Computed properties of TaP4 (P4/mmm)

This crystal was derived from NbTe4 (P4/mcc) by replacing Nb by Ta, then replacing Te by P.

Structure relaxed by PBEsol in the program GPAW. Relaxed separately: the machine-learned potential MACE-MPA-0.

Computing times, on virtual CPUs of a shared server
Method | k-points | One run
PBEsol (GPAW) | 6×6×6 | 1.7 min on 2 CPUs
r2SCAN (VASP) | 6×6×6 | not given
HSE06 (VASP) | 3×3×3 | not given
MACE-MPA-0 | n/a | under 1 s on 1 CPU
One run is the wall time to compute the 10-atom cell from scratch, at fixed geometry with those k-points, plus any analysis of its bands, orbitals and charges, which differs between methods.

The density of states is a broadened average over interpolated bands, and can be 20% or more from the value at the Fermi level itself. PBEsol: This metal's shear constants change too much with the k-mesh or smearing to give. The formation energy's elemental references include orthorhombic P.

Formation energy (eV/atom): PBEsol gives −0.292, MACE-MPA-0 gives −0.289
Volume per atom (Å³): PBEsol gives 16.36, MACE-MPA-0 gives 16.76
Bulk modulus (GPa): PBEsol gives 137, MACE-MPA-0 gives 123
Density of states within 0.4 eV of E_F (states/eV per atom): PBEsol gives 0.35

It has no band gap in PBEsol, and the states at the Fermi level are mainly Ta d and P p. With 8×8×8 k-points in place of 6×6×6, PBEsol gives a density of states within 0.4 eV of E_F of 0.38 states/eV per atom.

At 0 K, PBEsol finds no imaginary vibration at the zone centre.

data_TaP4
_symmetry_space_group_name_H-M 'P4/mmm'
_symmetry_Int_Tables_number 123
_cell_length_a 5.07
_cell_length_b 5.07
_cell_length_c 3.182
_cell_angle_alpha 90
_cell_angle_beta 90
_cell_angle_gamma 90
loop_
_atom_site_label
_atom_site_fract_x
_atom_site_fract_y
_atom_site_fract_z
Ta1 0 0 0.5
P1 0.2801 0.2801 0